HfAg3C (Pm-3m)

HfAg3C was modelled from ScAg3C (Pm-3m; itself made from ScRu3C by substitution) by replacing Sc by Hf.

VASP relaxed the cell in LDA, with PBE PAW potentials (C, Ag, Hf_pv), a 520 eV cutoff, Gaussian smearing of 0.1 eV. A copy was also relaxed with the machine-learned potential MACE-MPA-0 and r2SCAN (VASP).

Computing times, on virtual CPUs of a shared server
Method | k-points | One run
LDA (VASP) | 8×8×8 | 30 s on 1 CPU
r2SCAN (VASP) | 8×8×8 | 86 s on 1 CPU
MACE-MPA-0 | n/a | under 1 s on 1 CPU
One run is the wall time to compute the 5-atom cell from scratch, at fixed geometry with those k-points, plus any analysis of its bands, orbitals and charges, which differs between methods.

A machine-learned potential finds that this structure, once disturbed, distorts and gains at least 584 meV per atom. The density of states is a broadened average over interpolated bands, and can be 20% or more from the value at the Fermi level itself. The formation energy's elemental references include diamond-cubic C.

data_HfAg3C
_symmetry_space_group_name_H-M 'Pm-3m'
_symmetry_Int_Tables_number 221
_cell_length_a 4.252
_cell_length_b 4.252
_cell_length_c 4.252
_cell_angle_alpha 90
_cell_angle_beta 90
_cell_angle_gamma 90
loop_
_atom_site_label
_atom_site_fract_x
_atom_site_fract_y
_atom_site_fract_z
C1 0.5 0.5 0.5
Hf1 0 0 0
Ag1 0 0.5 0.5

Property | LDA | MACE-MPA-0 | r2SCAN
Formation energy (eV/atom) | 0.877 | 0.931 | 0.966
Volume per atom (Å³) | 15.37 | 16.75 | 16.23
Bulk modulus (GPa) | 160 | n/a | 136
Density of states at E_F (states/eV per atom) | 0.93 | n/a | 0.86
Shear modulus (GPa) | 26 | n/a | 9
Highest phonon at Γ (cm⁻¹) | 481 | 406 | n/a

It has no band gap in LDA.

At 0 K, LDA finds it unstable, with imaginary vibration at the zone centre (down to 34i cm⁻¹), though local-orbital PBEsol in the program CP2K finds no imaginary vibration at the zone centre. In LDA it is unstable against its elements.